Relaxed structures: Ca2Al3GaTe8

In Ca2Al3GaTe8, every Al atom was replaced by Sc or In. Each began in the structure of Ca2Al3GaTe8, and the atoms and the lattice relaxed within its symmetry.

Ca2Sc3GaTe8 (Pm), unstable to distortion according to a learned potential, relaxed in PBEsol:
{"group": "Pm", "cell": {"a": 5.943, "b": 11.254, "c": 7.121, "beta": 113.33}, "sites": [["Ca", "2c", 0.0128, 0.2481, 0.0394], ["Ga", "1a", 0.7906, 0, 0.2569], ["Sc", "1a", 0.1925, 0, 0.746], ["Sc", "1b", 0.3389, 0.5, 0.7022], ["Sc", "1b", 0.647, 0.5, 0.2768], ["Te", "1a", 0.3286, 0, 0.1776], ["Te", "1a", 0.7267, 0, 0.8542], ["Te", "1b", 0.1407, 0.5, 0.2719], ["Te", "1b", 0.8427, 0.5, 0.7075], ["Te", "2c", 0.4855, 0.3146, 0.9839], ["Te", "2c", 0.9979, 0.1892, 0.4801]]}

Ca2In3GaTe8 (Pm), relaxed in PBEsol:
{"group": "Pm", "cell": {"a": 6.616, "b": 11.392, "c": 6.689, "beta": 116.41}, "sites": [["Ca", "2c", 0.0055, 0.2484, 0.0029], ["Ga", "1a", 0.7391, 0, 0.2705], ["In", "1a", 0.2665, 0, 0.7314], ["In", "1b", 0.2732, 0.5, 0.7286], ["In", "1b", 0.7203, 0.5, 0.2626], ["Te", "1a", 0.3066, 0, 0.1748], ["Te", "1a", 0.7314, 0, 0.8659], ["Te", "1b", 0.1587, 0.5, 0.2761], ["Te", "1b", 0.8369, 0.5, 0.7163], ["Te", "2c", 0.4979, 0.3062, 0.9938], ["Te", "2c", 0.9803, 0.1846, 0.4902]]}

Ca2Sc3GaTe8 (Pm), held on the lattice of Ca2Al3GaTe8, relaxed in r2SCAN:
{"group": "Pm", "cell": {"a": 6.682, "b": 11.546, "c": 6.687, "beta": 119.28}, "sites": [["Ca", "2c", 0.0048, 0.2474, 0.0034], ["Ga", "1a", 0.7485, 0, 0.2717], ["Sc", "1a", 0.2726, 0, 0.749], ["Sc", "1b", 0.2507, 0.5, 0.7324], ["Sc", "1b", 0.7263, 0.5, 0.2446], ["Te", "1a", 0.3268, 0, 0.1935], ["Te", "1a", 0.7292, 0, 0.8637], ["Te", "1b", 0.164, 0.5, 0.2876], ["Te", "1b", 0.816, 0.5, 0.691], ["Te", "2c", 0.4899, 0.3088, 0.9837], ["Te", "2c", 0.9882, 0.1818, 0.4962]]}

Ca2Sc3GaTe8 (Pm), held on the lattice of Ca2Al3GaTe8, relaxed in PBEsol:
{"group": "Pm", "cell": {"a": 6.547, "b": 11.293, "c": 6.552, "beta": 118.69}, "sites": [["Ca", "2c", 0.0056, 0.2479, 0.0042], ["Ga", "1a", 0.7483, 0, 0.2708], ["Sc", "1a", 0.2713, 0, 0.7505], ["Sc", "1b", 0.2493, 0.5, 0.7352], ["Sc", "1b", 0.7279, 0.5, 0.2434], ["Te", "1a", 0.3213, 0, 0.2002], ["Te", "1a", 0.7307, 0, 0.8548], ["Te", "1b", 0.1731, 0.5, 0.286], ["Te", "1b", 0.8078, 0.5, 0.6947], ["Te", "2c", 0.4903, 0.3035, 0.9813], ["Te", "2c", 0.9892, 0.1873, 0.4967]]}
